Relaxed structures from a DFT study of interstitial W in ZnTe (F-43m)

They can include metastable forms and reference structures, such as a clean host or a free molecule. Learned potentials proposed many of the starting structures, and made any amorphous part.

A periodic cell (Te64WZn64, charge -2, net moment 2 μB), relaxed in r2SCAN+rVV10 with forces of up to 0.18 eV/Å left:
129
Lattice="-12.1628 0 12.1628 0 12.1628 12.1628 -12.1628 12.1628 0" pbc="T T T"
Zn -0.032 3.031 3.02
Zn -6.256 9.015 3.172
Te -4.598 4.575 4.488
Te -10.658 10.629 4.511
Te -13.712 13.671 4.534
Te -7.777 7.462 4.607
Zn -3.094 3.067 6.008
Zn -12.162 12.158 6.041
Zn -6.149 6.011 6.072
Zn -15.21 9.137 6.092
Zn -9.205 9.084 6.071
Te -4.612 7.576 7.532
Te -7.623 10.609 7.525
Te -16.74 13.703 7.502
Te -7.642 4.464 7.589
Te -10.69 7.536 7.568
Te -13.647 10.633 7.582
Te -10.658 13.687 7.572
Te -13.719 16.719 7.552
Zn -9.145 6.025 9.073
Zn -3.111 6.057 9.07
Zn -12.143 9.083 9.093
Zn -6.121 9.094 9.069
Zn -0.083 9.118 9.064
Zn -9.114 12.144 9.054
Zn -3.092 12.139 9.062
Zn -15.116 12.242 9.068
Zn -18.303 15.08 9.127
Zn -12.161 15.249 9.091
Zn -16.938 8.323 10.043
Te -17.253 11.129 9.973
Te -10.678 4.514 10.594
Te -13.616 7.504 10.563
Te -7.63 7.56 10.594
Te -10.62 10.623 10.578
Te -4.609 10.617 10.603
Te -13.653 13.724 10.628
Te -7.631 13.669 10.603
Te -16.777 16.678 10.586
Te -10.64 16.782 10.601
Te -13.749 19.733 10.597
Te -19.863 13.626 10.672
Zn -15.204 9.143 11.95
Zn -9.172 3.026 12.118
Zn -12.132 6.045 12.136
Zn -6.109 6.042 12.123
Zn -9.131 9.099 12.123
Zn -3.091 9.095 12.13
W -17.695 9.538 12.117
Zn -12.159 12.128 12.105
Zn -6.124 12.145 12.135
Zn -0.062 12.142 12.132
Zn -9.233 15.143 12.107
Zn -15.279 15.174 12.14
Zn -3.1 15.207 12.127
Zn -12.271 18.182 12.134
Zn -18.195 12.216 12.243
Zn -6.31 18.11 12.161
Zn -9.394 21.188 12.177
Te -13.705 4.55 13.64
Te -13.616 10.582 13.57
Te -19.799 16.696 13.648
Te -10.633 7.57 13.656
Te -19.941 10.47 13.678
Te -7.628 10.619 13.664
Te -22.856 13.667 13.652
Te -10.713 13.655 13.654
Te -4.597 13.664 13.661
Te -7.745 16.578 13.699
Te -13.746 16.668 13.671
Te -16.767 19.735 13.656
Te -10.811 19.66 13.728
Te -13.738 22.776 13.666
Te -17.024 7.395 13.786
Zn -16.295 10.941 13.785
Te -16.683 13.713 13.76
Zn -12.169 9.125 15.136
Zn -15.179 6.103 15.167
Zn -9.11 6.071 15.179
Zn -6.101 9.105 15.201
Zn -3.088 12.139 15.198
Zn -21.293 12.207 15.18
Zn -9.176 12.153 15.167
Zn -12.326 15.063 15.249
Zn -18.247 15.225 15.178
Zn -6.135 15.151 15.209
Zn -9.255 18.127 15.194
Zn -15.247 18.213 15.18
Zn -12.243 21.264 15.22
Te -13.918 13.471 16.53
Te -16.775 10.618 16.562
Te -13.699 7.619 16.685
Te -10.717 10.656 16.672
Te -7.636 13.621 16.723
Te -19.779 13.696 16.704
Te -10.75 16.608 16.711
Te -22.833 16.726 16.693
Te -16.748 16.719 16.743
Te -13.74 19.733 16.732
Te -19.805 19.77 16.72
Te -16.761 22.791 16.735
Zn -15.304 9.145 18.14
Zn -18.237 12.102 18.142
Zn -12.288 12.239 18.137
Zn -15.16 15.065 18.101
Zn -12.192 6.095 18.222
Zn -9.173 9.229 18.202
Zn -9.193 15.128 18.227
Zn -21.306 15.226 18.225
Zn -18.289 18.243 18.238
Zn -12.22 18.173 18.218
Zn -18.367 24.232 18.32
Te -13.756 10.625 19.689
Te -10.671 13.576 19.746
Te -16.766 13.655 19.698
Te -13.686 16.573 19.695
Te -16.668 19.702 19.747
Te -22.837 19.787 19.722
Te -19.797 16.744 19.777
Te -19.747 22.607 19.795
Zn -12.163 15.112 21.245
Zn -18.247 15.187 21.245
Zn -15.127 18.126 21.19
Zn -21.236 24.203 21.195
Zn -21.249 18.376 21.283
Te -13.749 13.661 22.779
Te -16.774 16.741 22.778
Te -22.899 22.792 22.757
Te -19.783 19.891 22.924

A periodic cell (Te64WZn64, charge -3, net moment 1 μB), relaxed in r2SCAN+rVV10:
129
Lattice="-12.1628 0 12.1628 0 12.1628 12.1628 -12.1628 12.1628 0" pbc="T T T"
Zn -6.284 8.945 3.327
Te -4.574 4.608 4.471
Te -10.607 10.643 4.499
Te -13.677 13.692 4.529
Te -7.801 7.39 4.725
Zn -3.065 3.104 5.982
Zn -12.114 12.165 6.02
Zn -6.112 5.973 6.124
Zn -9.21 9.096 6.105
Zn -15.2 9.167 6.136
Te -7.613 10.625 7.545
Te -16.692 13.747 7.485
Te -7.618 4.451 7.635
Te -10.686 7.546 7.605
Te -4.588 7.585 7.551
Te -13.601 10.674 7.579
Te -10.628 13.707 7.57
Te -13.691 16.742 7.551
Zn -9.125 6.035 9.091
Zn -3.078 6.074 9.083
Zn -12.145 9.103 9.112
Zn -6.105 9.105 9.077
Zn -0.045 9.135 9.091
Zn -3.073 12.149 9.075
Zn -9.104 12.159 9.07
Zn -15.053 12.311 9.085
Zn -18.253 15.072 9.148
Zn -12.113 15.288 9.09
Te -17.16 11.108 9.792
Zn -16.957 8.394 10.014
Te -10.65 4.516 10.611
Te -13.615 7.536 10.589
Te -7.611 7.578 10.61
Te -10.608 10.641 10.597
Te -4.59 10.627 10.618
Te -7.617 13.686 10.616
Te -13.593 13.781 10.645
Te -16.743 16.7 10.598
Te -10.599 16.817 10.605
Te -13.718 19.746 10.619
Te -19.807 13.612 10.667
Zn -15.25 9.214 11.909
Zn -9.123 3.011 12.108
Zn -12.12 6.061 12.131
Zn -6.086 6.053 12.132
Zn -9.114 9.12 12.138
Zn -3.065 9.109 12.148
W -17.737 9.613 12.074
Zn -12.15 12.139 12.133
Zn -18.106 12.158 12.136
Zn -6.104 12.163 12.147
Zn -0.029 12.15 12.146
Zn -9.215 15.168 12.124
Zn -15.248 15.2 12.159
Zn -6.273 18.139 12.188
Zn -12.243 18.185 12.153
Zn -9.382 21.163 12.247
Te -13.696 4.576 13.647
Te -13.642 10.614 13.568
Te -10.622 7.587 13.659
Te -7.607 10.637 13.683
Te -22.817 13.674 13.658
Te -16.674 13.738 13.726
Te -10.691 13.672 13.67
Te -4.578 13.678 13.676
Te -7.725 16.594 13.72
Te -19.782 16.711 13.651
Te -13.719 16.686 13.695
Te -16.744 19.749 13.672
Te -13.711 22.787 13.686
Te -17.056 7.488 13.79
Te -19.897 10.332 13.783
Zn -16.372 10.938 13.777
Te -10.817 19.64 13.781
Zn -15.206 6.176 15.115
Zn -12.179 9.159 15.107
Zn -21.2 12.179 15.117
Zn -12.166 3.051 15.169
Zn -9.091 6.091 15.177
Zn -9.154 12.179 15.188
Zn -3.066 12.154 15.211
Zn -18.21 15.233 15.16
Zn -6.122 15.164 15.228
Zn -9.244 18.116 15.233
Zn -15.218 18.232 15.203
Zn -18.242 21.282 15.222
Zn -12.313 15.064 15.271
Zn -12.225 21.272 15.258
Te -13.909 13.473 16.544
Te -16.774 10.619 16.588
Te -13.691 7.64 16.673
Te -10.719 10.676 16.657
Te -19.752 13.707 16.694
Te -10.745 16.597 16.748
Te -22.812 16.745 16.695
Te -16.734 16.732 16.743
Te -19.795 19.785 16.729
Te -7.615 13.638 16.75
Te -13.729 19.754 16.768
Te -16.741 22.811 16.754
Zn -15.158 15.087 18.128
Zn -12.18 6.123 18.212
Zn -15.285 9.162 18.151
Zn -9.185 9.256 18.198
Zn -18.225 12.116 18.155
Zn -12.274 12.248 18.152
Zn -21.274 15.237 18.216
Zn -12.207 18.183 18.244
Zn -18.268 18.253 18.24
Zn -9.174 15.135 18.265
Zn -18.339 24.252 18.356
Te -13.733 10.628 19.713
Te -16.758 13.662 19.722
Te -13.674 16.587 19.724
Te -16.656 19.703 19.746
Te -22.823 19.802 19.725
Te -10.656 13.574 19.77
Te -19.779 16.759 19.782
Te -19.748 22.611 19.788
Zn -15.119 18.157 21.218
Zn -21.206 24.202 21.22
Zn -12.142 15.121 21.261
Zn -18.232 15.207 21.258
Zn -21.2 18.425 21.29
Te -13.728 13.665 22.797
Te -16.759 16.751 22.792
Te -22.855 22.787 22.799
Te -19.772 19.914 22.962
Zn -15.244 15.221 24.297

A periodic cell (Te64WZn64, charge -1, net moment 1 μB), relaxed in r2SCAN+rVV10 with forces of up to 0.13 eV/Å left:
129
Lattice="-12.1628 0 12.1628 0 12.1628 12.1628 -12.1628 12.1628 0" pbc="T T T"
Zn -12.156 15.172 3.034
Zn -6.227 9.037 3.196
Te -4.585 4.561 4.507
Te -10.66 10.616 4.526
Te -13.703 13.665 4.539
Te -7.769 7.489 4.598
Zn -3.065 3.058 6.03
Zn -6.133 6.033 6.064
Zn -15.212 9.139 6.097
Zn -9.196 9.091 6.096
Zn -12.157 12.161 6.053
Zn -9.134 15.211 6.077
Te -4.602 7.575 7.545
Te -7.612 10.612 7.544
Te -16.754 13.699 7.511
Te -7.628 4.486 7.579
Te -10.681 7.54 7.583
Te -13.656 10.634 7.597
Te -10.646 13.678 7.587
Te -13.7 16.719 7.566
Zn -15.094 12.317 9.022
Zn -9.13 6.03 9.082
Zn -3.096 6.056 9.079
Zn -12.134 9.095 9.106
Zn -6.109 9.094 9.082
Zn -0.079 9.112 9.065
Zn -9.104 12.142 9.072
Zn -3.078 12.133 9.069
Zn -18.289 15.119 9.127
Zn -12.145 15.245 9.098
Zn -16.903 8.106 10.11
Te -17.104 10.996 10.105
Te -10.647 4.503 10.602
Te -13.6 7.487 10.565
Te -7.618 7.56 10.602
Te -10.608 10.618 10.596
Te -4.596 10.617 10.607
Te -19.846 13.627 10.64
Te -13.641 13.721 10.643
Te -7.616 13.668 10.615
Te -16.759 16.679 10.601
Te -10.63 16.769 10.619
Te -13.739 19.734 10.602
Zn -15.153 9.073 12.015
Zn -9.136 3.021 12.133
Zn -12.099 6.03 12.146
Zn -6.098 6.045 12.129
Zn -9.113 9.093 12.135
Zn -3.083 9.096 12.133
W -17.672 9.389 12.147
Zn -12.148 12.118 12.119
Zn -6.109 12.14 12.138
Zn -0.065 12.155 12.135
Zn -9.203 15.146 12.123
Zn -3.091 15.205 12.136
Zn -12.265 18.183 12.137
Zn -18.203 12.231 12.202
Zn -15.267 15.168 12.151
Zn -6.262 18.164 12.156
Zn -9.426 21.215 12.168
Te -13.666 4.521 13.642
Te -19.895 10.498 13.617
Te -13.62 10.571 13.593
Te -10.61 7.559 13.664
Te -7.611 10.616 13.669
Te -22.823 13.647 13.652
Te -16.67 13.656 13.745
Te -10.694 13.653 13.662
Te -4.59 13.667 13.662
Te -7.709 16.62 13.686
Te -19.77 16.685 13.659
Te -13.734 16.664 13.679
Te -16.753 19.734 13.658
Te -10.807 19.674 13.73
Te -13.732 22.783 13.667
Zn -16.312 10.893 13.801
Te -16.968 7.366 13.87
Zn -15.086 6.028 15.235
Zn -12.137 9.115 15.151
Zn -9.157 12.148 15.17
Zn -3.084 12.143 15.197
Zn -21.297 12.195 15.219
Zn -18.226 15.188 15.177
Zn -6.122 15.163 15.197
Zn -9.241 18.143 15.186
Zn -21.249 18.222 15.192
Zn -15.242 18.21 15.182
Zn -18.25 21.263 15.199
Zn -12.255 21.266 15.224
Zn -12.301 15.068 15.256
Te -13.886 13.472 16.524
Te -16.75 10.634 16.58
Te -13.665 7.618 16.711
Te -10.674 10.641 16.691
Te -7.624 13.638 16.715
Te -19.766 13.686 16.715
Te -10.725 16.622 16.707
Te -22.81 16.716 16.705
Te -16.731 16.694 16.734
Te -13.741 19.732 16.741
Te -19.775 19.758 16.728
Te -16.753 22.791 16.733
Zn -12.262 12.224 18.136
Zn -15.146 15.058 18.11
Zn -12.154 6.089 18.24
Zn -15.292 9.135 18.157
Zn -9.119 9.214 18.23
Zn -18.229 12.113 18.17
Zn -9.176 15.138 18.227
Zn -18.271 18.21 18.233
Zn -12.198 18.187 18.215
Zn -18.367 24.23 18.296
Te -13.742 10.624 19.691
Te -10.656 13.584 19.739
Te -16.751 13.659 19.716
Te -13.653 16.569 19.689
Te -16.675 19.695 19.75
Te -22.805 19.787 19.744
Te -19.781 16.729 19.783
Te -19.694 22.618 19.828
Zn -15.104 18.115 21.163
Zn -21.236 24.201 21.177
Zn -12.142 15.11 21.255
Zn -18.237 15.185 21.261
Zn -21.246 18.332 21.285
Te -22.907 22.812 22.745
Te -13.744 13.671 22.78
Te -16.755 16.755 22.784
Te -19.799 19.925 22.917

A periodic cell (Te64WZn64, charge +1, net moment 1 μB), relaxed in r2SCAN+rVV10:
129
Lattice="-12.1628 0 12.1628 0 12.1628 12.1628 -12.1628 12.1628 0" pbc="T T T"
Zn -0.016 0.024 0.015
Zn -3.031 3.037 0.011
Zn -3.028 0.021 3.028
Zn -0.012 3.037 3.029
Zn -6.076 3.052 3.04
Zn -9.121 6.09 3.046
Zn -3.045 6.078 3.043
Zn -12.16 9.132 3.041
Zn -6.088 9.126 3.046
Zn -9.127 12.171 3.05
Te -4.565 4.566 4.566
Te -7.603 7.604 4.562
Te -10.641 10.643 4.564
Te -13.681 13.688 4.565
Zn -6.045 0.031 6.045
Zn -9.12 3.053 6.085
Zn -3.041 3.053 6.076
Zn -12.155 6.092 6.081
Zn -6.084 6.092 6.083
Zn -9.12 9.127 6.082
Zn -3.047 9.126 6.087
Zn -12.152 12.176 6.079
Zn -6.086 12.168 6.085
Te -7.601 4.565 7.601
Te -10.64 7.605 7.601
Te -4.562 7.605 7.603
Te -13.683 10.638 7.593
Te -7.602 10.646 7.602
Te -16.722 13.69 7.603
Te -10.622 13.702 7.595
Te -13.682 16.731 7.601
Zn -12.164 3.054 9.126
Zn -6.086 3.052 9.119
Zn -15.207 6.072 9.143
Zn -9.12 6.088 9.12
Zn -3.047 6.09 9.12
Zn -12.158 9.126 9.116
Zn -6.083 9.127 9.12
Zn -18.235 9.164 9.138
Zn -15.214 12.15 9.103
Zn -9.119 12.168 9.118
Zn -3.05 12.171 9.126
Zn -12.196 15.171 9.102
Zn -9.162 0.03 9.16
Zn -12.163 21.308 9.156
Zn -9.255 18.196 9.251
Te -10.639 4.566 10.639
Te -13.681 7.602 10.636
Te -7.601 7.605 10.64
Te -16.728 10.618 10.638
Te -10.637 10.643 10.637
Te -4.564 10.643 10.641
Te -19.765 13.69 10.644
Te -13.702 13.66 10.641
Te -7.594 13.702 10.621
Te -16.725 16.727 10.641
Te -13.684 19.765 10.643
Te -10.691 16.645 10.691
Zn -9.126 3.054 12.163
Zn -18.221 6.068 12.166
Zn -12.159 6.084 12.159
Zn -6.082 6.092 12.154
Zn -15.198 9.108 12.168
Zn -9.117 9.127 12.158
Zn -3.042 9.133 12.16
Zn -18.265 12.15 12.151
Zn -12.161 12.156 12.159
Zn -6.079 12.176 12.152
Zn -15.212 15.203 12.156
Zn -9.102 15.172 12.194
Zn -12.179 18.255 12.177
Zn -9.158 21.308 12.161
Te -13.683 4.568 13.682
Te -16.729 7.602 13.687
Te -10.636 7.603 13.681
Te -19.774 10.637 13.682
Te -13.684 10.639 13.684
Te -7.592 10.638 13.683
Te -22.8 13.688 13.686
Te -16.727 13.66 13.664
Te -10.641 13.66 13.699
Te -4.565 13.688 13.682
Te -19.766 16.737 13.684
Te -13.683 16.711 13.683
Te -7.601 16.731 13.682
Te -16.724 19.766 13.683
Te -10.643 19.764 13.684
Te -13.684 22.807 13.684
Zn -9.143 6.074 15.207
Zn -12.169 9.108 15.197
Zn -15.209 12.16 15.206
Zn -9.105 12.151 15.212
Zn -18.27 15.172 15.166
Zn -12.157 15.203 15.209
Zn -15.188 18.258 15.187
Zn -18.212 21.309 15.206
Te -13.688 7.601 16.728
Te -16.729 10.643 16.729
Te -10.638 10.618 16.728
Te -19.772 13.7 16.742
Te -13.665 13.66 16.725
Te -7.603 13.69 16.722
Te -16.668 16.637 16.668
Te -22.816 16.725 16.712
Te -10.641 16.727 16.724
Te -19.724 19.734 16.741
Te -13.683 19.766 16.723
Te -16.714 22.822 16.715
Zn -18.104 18.186 18.105
Zn -12.168 6.067 18.219
Zn -9.14 9.166 18.239
Zn -21.29 15.257 18.236
Zn -15.205 21.309 18.212
Zn -12.153 12.152 18.262
Zn -15.166 15.172 18.267
Te -16.739 19.733 19.724
Te -13.683 10.637 19.773
Te -16.741 13.7 19.771
Te -10.645 13.69 19.764
Te -13.683 16.736 19.766
Te -19.761 16.857 19.759
Te -22.803 19.732 19.799
W -19.765 19.79 19.764
Te -19.765 22.868 19.765
Zn -18.237 15.257 21.287
Te -13.686 13.688 22.801
Te -16.714 16.724 22.816
Te -19.802 19.731 22.8
Te -22.818 22.822 22.817

A periodic cell (Te64WZn64, charge +3, net moment 3 μB), relaxed in r2SCAN+rVV10:
129
Lattice="-12.1628 0 12.1628 0 12.1628 12.1628 -12.1628 12.1628 0" pbc="T T T"
Zn -0.028 0.032 0.03
Zn -3.01 3.015 0.028
Zn -6.03 6.035 0.026
Zn -9.175 9.181 0.032
Zn -3.011 0.031 3.012
Zn -6.064 3.048 3.044
Zn -0.026 3.017 3.014
Zn -3.044 6.066 3.044
Zn -12.159 9.143 3.042
Zn -9.139 12.164 3.043
Zn -9.12 6.09 3.057
Zn -6.085 9.124 3.057
Te -4.563 4.564 4.565
Te -7.602 7.604 4.564
Te -10.64 10.641 4.562
Te -13.683 13.685 4.566
Zn -6.025 0.035 6.025
Zn -0.025 6.037 6.033
Zn -15.165 9.182 6.023
Zn -9.172 15.182 6.032
Zn -3.043 3.048 6.066
Zn -9.12 3.061 6.086
Zn -12.146 6.089 6.086
Zn -6.084 6.09 6.084
Zn -9.121 9.126 6.082
Zn -3.056 9.124 6.085
Zn -12.158 12.164 6.061
Zn -6.085 12.151 6.085
Te -7.601 4.565 7.603
Te -10.638 7.603 7.603
Te -4.562 7.604 7.603
Te -13.679 10.641 7.605
Te -7.602 10.641 7.603
Te -16.727 13.686 7.607
Te -10.638 13.682 7.604
Te -13.684 16.73 7.606
Zn -12.16 3.046 9.138
Zn -6.085 3.061 9.121
Zn -9.121 6.085 9.122
Zn -3.056 6.09 9.121
Zn -12.147 9.122 9.119
Zn -6.081 9.125 9.122
Zn -15.175 12.195 9.094
Zn -9.118 12.152 9.119
Zn -3.042 12.164 9.14
Zn -12.191 15.179 9.092
Zn -9.175 0.034 9.175
Zn -15.179 6.037 9.173
Zn -0.031 9.182 9.177
Zn -6.026 15.178 9.176
Zn -18.117 9.255 9.251
Zn -9.251 18.122 9.252
Te -10.64 4.56 10.641
Te -13.68 7.604 10.64
Te -7.601 7.603 10.64
Te -10.644 10.646 10.645
Te -4.56 10.641 10.642
Te -19.761 13.685 10.64
Te -13.682 13.686 10.646
Te -7.602 13.681 10.64
Te -16.721 16.723 10.645
Te -13.683 19.764 10.639
Te -16.657 10.708 10.714
Te -10.706 16.659 10.71
Zn -6.085 6.089 12.146
Zn -9.118 9.122 12.147
Zn -9.137 3.046 12.161
Zn -12.158 6.064 12.159
Zn -15.172 9.094 12.195
Zn -3.041 9.142 12.16
Zn -18.275 12.199 12.195
Zn -12.157 12.165 12.156
Zn -6.06 12.164 12.16
Zn -15.208 15.214 12.159
Zn -9.089 15.179 12.193
Zn -12.192 18.279 12.193
Te -13.682 4.565 13.685
Te -16.727 7.605 13.686
Te -10.639 7.604 13.681
Te -19.761 10.64 13.686
Te -13.682 10.65 13.684
Te -7.604 10.641 13.68
Te -22.8 13.684 13.684
Te -16.72 13.687 13.685
Te -10.645 13.686 13.683
Te -4.563 13.684 13.685
Te -19.763 16.731 13.683
Te -13.683 16.723 13.684
Te -7.604 16.73 13.686
Te -16.725 19.761 13.681
Te -10.638 19.764 13.685
Te -13.682 22.8 13.683
Zn -9.172 6.038 15.181
Zn -12.194 9.095 15.172
Zn -6.022 9.182 15.166
Zn -15.209 12.166 15.209
Zn -9.093 12.197 15.174
Zn -18.277 15.179 15.174
Zn -12.159 15.215 15.207
Zn -15.175 18.276 15.176
Te -13.685 7.606 16.728
Te -16.721 10.647 16.722
Te -10.711 10.709 16.658
Te -19.762 13.682 16.729
Te -13.684 13.688 16.72
Te -7.605 13.686 16.728
Te -22.826 16.705 16.705
Te -16.658 16.656 16.661
Te -10.644 16.723 16.722
Te -13.679 19.761 16.726
Te -16.7 22.827 16.701
Te -19.759 19.767 16.788
Zn -9.249 9.257 18.119
Zn -18.114 18.121 18.116
Zn -12.194 12.2 18.274
Zn -15.173 15.179 18.277
Te -13.685 10.641 19.763
Te -16.726 13.681 19.763
Te -10.639 13.686 19.762
Te -13.681 16.73 19.764
Te -19.762 16.786 19.768
Te -22.74 19.764 19.77
W -19.763 19.763 19.766
Te -16.785 19.767 19.761
Te -19.762 22.742 19.766
Te -19.767 19.764 22.744
Te -13.681 13.682 22.801
Te -16.699 16.703 22.829
Te -22.825 22.829 22.828

A periodic cell (Te64WZn64, charge +1, net moment 1 μB), relaxed in r2SCAN+rVV10:
129
Lattice="-12.1628 0 12.1628 0 12.1628 12.1628 -12.1628 12.1628 0" pbc="T T T"
Zn -2.997 2.992 0.024
Zn -9.173 9.172 0.015
Zn -12.153 12.148 0.016
W -7.603 7.623 1.522
Zn -3.053 0.01 3.045
Zn -0.008 3.05 3.043
Zn -3.063 6.079 3.046
Zn -6.08 3.084 3.053
Zn -12.182 9.152 3.084
Zn -6.091 9.172 3.083
Zn -9.157 12.187 3.072
Zn -9.229 6.077 3.15
Te -4.55 4.558 4.572
Te -7.626 7.582 4.597
Te -10.66 10.663 4.576
Te -13.688 13.686 4.558
Zn -6.073 0.005 6.077
Zn -9.106 3.013 6.105
Zn -12.172 6.084 6.088
Zn -6.053 6.056 6.099
Zn -15.209 9.128 6.086
Zn -3.031 9.103 6.091
Zn -9.169 9.153 6.096
Zn -6.103 12.146 6.067
Zn -12.184 12.187 6.099
Zn -15.193 15.197 6.091
Zn -9.126 15.214 6.088
Zn -12.161 18.238 6.077
Te -7.608 4.56 7.607
Te -10.652 7.596 7.606
Te -4.565 7.603 7.61
Te -13.683 10.641 7.601
Te -7.609 10.641 7.607
Te -16.726 13.687 7.601
Te -10.641 13.685 7.604
Te -13.684 16.727 7.602
Zn -12.156 3.033 9.125
Zn -6.081 3.048 9.122
Zn -15.172 6.088 9.087
Zn -9.127 6.085 9.13
Zn -18.216 9.138 9.137
Zn -12.169 9.127 9.126
Zn -6.088 9.127 9.132
Zn -0.014 9.105 9.111
Zn -21.262 12.153 9.12
Zn -15.185 12.186 9.102
Zn -9.13 12.172 9.132
Zn -3.044 12.158 9.122
Zn -12.175 15.197 9.11
Zn -6.108 15.154 9.074
Zn -15.209 18.239 9.126
Zn -9.133 18.246 9.146
Te -10.65 4.559 10.642
Te -13.687 7.6 10.643
Te -7.606 7.602 10.646
Te -10.645 10.641 10.641
Te -4.566 10.65 10.646
Te -16.707 10.666 10.626
Te -19.77 13.689 10.64
Te -13.683 13.687 10.645
Te -16.727 16.722 10.645
Te -10.655 16.719 10.63
Te -13.692 19.766 10.646
Te -7.612 13.698 10.659
Zn -15.221 9.136 12.134
Zn -18.204 12.199 12.121
Zn -12.183 18.217 12.133
Zn -9.125 3.052 12.163
Zn -12.16 6.087 12.162
Zn -6.086 6.087 12.165
Zn -9.126 9.127 12.164
Zn -3.053 9.126 12.166
Zn -12.16 12.167 12.153
Zn -6.091 12.166 12.167
Zn -15.205 15.21 12.162
Zn -9.137 15.247 12.162
Te -16.785 7.56 13.624
Te -13.689 4.569 13.683
Te -10.643 7.601 13.683
Te -13.686 10.629 13.671
Te -7.604 10.641 13.685
Te -19.757 10.703 13.673
Te -22.81 13.688 13.681
Te -16.722 13.69 13.689
Te -10.633 13.687 13.676
Te -4.58 13.696 13.69
Te -19.767 16.725 13.685
Te -13.688 16.723 13.69
Te -7.58 16.835 13.661
Te -10.68 19.743 13.708
Te -16.729 19.765 13.687
Te -13.689 22.804 13.687
Zn -9.125 6.085 15.204
Zn -12.159 9.124 15.2
Zn -6.084 9.127 15.206
Zn -15.202 12.153 15.178
Zn -9.122 12.162 15.202
Zn -18.247 15.215 15.204
Zn -12.187 15.175 15.186
Zn -15.215 18.248 15.206
Te -13.685 7.597 16.716
Te -16.714 10.627 16.721
Te -10.643 10.644 16.724
Te -19.764 13.689 16.727
Te -13.694 13.663 16.721
Te -7.595 13.688 16.714
Te -22.805 16.72 16.723
Te -16.725 16.723 16.731
Te -19.765 19.765 16.723
Te -13.689 19.758 16.732
Te -16.723 22.805 16.725
Te -10.672 16.666 16.754
Zn -9.121 9.124 18.239
Zn -12.163 12.158 18.242
Zn -15.21 15.195 18.235
Zn -18.249 18.25 18.24
Te -16.723 13.652 19.74
Te -13.684 10.637 19.763
Te -10.64 13.663 19.775
Te -19.768 16.734 19.773
Te -13.674 16.699 19.754
Te -22.8 19.761 19.766
Te -16.724 19.762 19.766
Te -19.754 22.793 19.766
Te -16.636 16.609 22.714
Te -13.663 13.655 22.803
Te -22.806 22.79 22.795
Te -19.708 19.727 22.865
Zn -18.09 18.112 24.164

A periodic cell (Te27WZn27, charge +3, net moment 3 μB), relaxed in HSE06:
55
Lattice="9.1221 0 -9.1221 0 9.1221 -9.1221 9.1221 9.1221 0" pbc="T T T"
Te 10.644 10.611 -16.723
Te 16.742 16.711 -16.721
Te 13.701 13.662 -16.636
Zn 6.143 9.136 -15.242
Zn 9.124 12.107 -15.234
Te 10.665 7.573 -13.666
Te 7.606 10.634 -13.666
Te 13.695 10.698 -13.671
Te 10.731 13.662 -13.665
W 13.694 13.661 -13.673
Te 16.657 13.66 -13.681
Te 13.693 16.628 -13.674
Zn 9.134 9.11 -12.214
Zn 3.002 9.136 -12.103
Zn 9.106 15.243 -12.102
Zn 6.226 6.21 -12.019
Zn 12.038 12.018 -12.012
Te 13.687 13.66 -10.709
Te 10.662 4.544 -10.641
Te 7.684 7.648 -10.559
Te 13.686 7.572 -10.645
Te 4.578 10.634 -10.64
Te 10.591 10.555 -10.572
Te 16.745 10.611 -10.621
Te 7.603 13.656 -10.643
Te 10.647 16.711 -10.625
Zn 6.138 2.984 -9.095
Zn 9.133 5.998 -9.111
Zn 3.003 6.12 -9.083
Zn 0.013 9.104 -9.11
Zn 6.027 9.109 -9.11
Zn 12.236 9.11 -9.113
Zn 3.01 12.108 -9.123
Zn 9.133 12.206 -9.112
Zn 6.143 15.243 -9.14
Te 10.582 7.645 -7.665
Te 7.671 10.555 -7.656
Te 7.605 4.544 -7.581
Te 4.578 7.572 -7.578
Te 13.686 10.633 -7.585
Te 10.661 13.655 -7.583
Zn 12.042 6.211 -6.203
Zn 6.232 12.018 -6.207
Zn 3.065 3.041 -6.057
Zn 0.039 6.12 -6.12
Zn 6.081 6.052 -6.057
Zn 3.01 9.093 -6.112
Zn 9.132 9.11 -6.012
Te 4.571 4.54 -4.552
Te 7.601 7.573 -4.559
Te 10.659 10.633 -4.559
Zn 0.026 2.984 -2.985
Zn 6.079 3.042 -3.044
Zn 3.065 6.052 -3.043
Zn 6.14 9.09 -2.983

A periodic cell (Te27WZn27, charge +2, net moment 2 μB), relaxed in HSE06:
55
Lattice="9.1221 0 -9.1221 0 9.1221 -9.1221 9.1221 9.1221 0" pbc="T T T"
Zn 12.141 12.142 -18.227
Te 10.631 10.628 -16.735
Te 16.728 16.73 -16.724
Te 13.702 13.657 -16.627
Zn 12.145 9.149 -15.219
Zn 9.139 12.142 -15.225
Te 10.659 7.596 -13.684
Te 7.606 10.662 -13.674
Te 13.682 10.752 -13.683
Te 16.688 13.642 -13.718
Te 10.739 13.657 -13.665
W 13.696 13.704 -13.671
Te 13.665 16.758 -13.701
Zn 9.093 9.09 -12.214
Zn 6.112 6.177 -12.139
Zn 15.224 9.148 -12.146
Zn 12.028 12.036 -11.998
Te 13.69 7.594 -10.653
Te 13.646 13.641 -10.685
Te 10.659 4.551 -10.649
Te 7.61 7.584 -10.632
Te 10.565 10.538 -10.586
Te 16.735 10.63 -10.632
Te 4.568 10.662 -10.639
Te 7.602 13.685 -10.644
Te 10.641 16.73 -10.639
Zn 6.027 9.091 -9.151
Zn 6.116 3.011 -9.115
Zn 9.107 6.016 -9.139
Zn 3.009 6.123 -9.108
Zn 15.23 6.116 -9.116
Zn 12.21 9.104 -9.111
Zn 9.119 12.196 -9.124
Zn 9.121 18.237 -9.123
Te 10.587 7.608 -7.66
Te 7.655 10.54 -7.68
Te 7.596 4.552 -7.586
Te 4.558 7.596 -7.585
Te 13.671 10.653 -7.604
Te 10.642 13.675 -7.603
Zn 6.25 12.039 -6.211
Zn 6.132 0.051 -6.126
Zn 3.049 3.062 -6.074
Zn 0.016 6.123 -6.112
Zn 6.076 6.08 -6.071
Zn 12.097 6.24 -6.145
Zn 9.134 9.105 -6.04
Te 4.561 4.561 -4.562
Te 7.594 7.594 -4.558
Te 10.64 10.652 -4.576
Zn 2.993 0.051 -2.992
Zn 0.01 3.009 -3.006
Zn 6.077 3.066 -3.045
Zn 3.053 6.08 -3.046
Zn 9.129 6.115 -3.018
